Ca2CoGa3 (Fmmm)

The starting structure is that of Ca2AgSi3 (Fmmm), with Ag replaced by Co, and Si replaced by Ga.

Method
VASP relaxed the atoms and the lattice in PBE, with PBE PAW potentials (Ca_pv, Co, Ga_d), a 520 eV cutoff, Gaussian smearing of 0.1 eV and 5×5×5 k-points along the computed cell's own vectors. The spins are collinear and spin–orbit coupling is left out, so no moment has an orbital part. An atom's moment is the part within a sphere round it, so the atoms' moments needn't add up to the cell's. In a test, a search of spin orders like the one below ended with antiparallel spins for three in four known antiferromagnets, and with parallel ones for seven in eight ferromagnets.

Computing times, on virtual CPUs of a shared Intel Xeon server
Method | k-points | Work | Runs | Total CPU time
PBE (VASP) | 5×5×5 | 1 cell of 12 atoms, relaxed | 12 | 9.2 h
A total includes any relaxation, mostly from another method's geometry, and further runs for band edges, spin states, other properties or references, whose cells and meshes can differ.

A machine-learned potential finds that the relaxed structure, once disturbed, distorts and gains about 75 meV per atom or more. The atoms moved far, or the cell changed much in shape, as it relaxed. So its bonds may not be those of the starting structure. The PBE formation energy is against the pure elements, each relaxed by the same method, and has no fitted corrections. In a test on known compounds, such values lay typically 0.05 eV per atom from measured enthalpies, and over 0.18 in one case of ten. It doesn't show whether the crystal is stable against other compounds.

Results
Property | Method and value
Net spin moment of the 12-atom cell | PBE gives 0.00 μB
Formation energy | PBE gives −0.325 eV/atom
Volume | PBE gives 20.90 Å³ per atom

In PBE the state given has antiparallel spins that cancel, and no gap or one of under 0.1 eV. Its spins started with sizes of 2.5 μB on Co. The crystal was first relaxed from a start with parallel spins, and two other patterns of signs were then tried at that geometry. The lower lay 1 meV per atom of Co below the first state, so it was relaxed in its turn and is the one given. The first had no atom with a moment of 0.1 μB or more, with a net moment of 0.00 μB for this cell. So small a difference leaves the true order open. The relaxation kept the symmetry of the atoms and their starting spins. Any distortions of under 0.02 Å were then averaged out.

Structure
The crystal is orthorhombic (Fmmm). Its 12-atom cell in POSCAR format:
Ca2CoGa3
1.0
0 3.6853 7.6654
4.4394 0 7.6654
4.4394 3.6853 0
Ca Co Ga
4 2 6
Direct
0.75 0.75 0.75
0.7541 0.2459 0.7541
0.25 0.25 0.25
0.2459 0.7541 0.2459
0.6656 0.6656 0.3344
0.3344 0.3344 0.6656
0.8216 0.3546 0.1784
0.6454 0.1784 0.3546
0.1784 0.6454 0.8216
0.3546 0.8216 0.6454
0.1775 0.1775 0.8225
0.8225 0.8225 0.1775

Spin moments in μB, in the same order of atoms:
PBE: 0.00 0.00 0.00 0.00 0.48 −0.48 −0.01 0.01 0.01 −0.01 0.00 0.00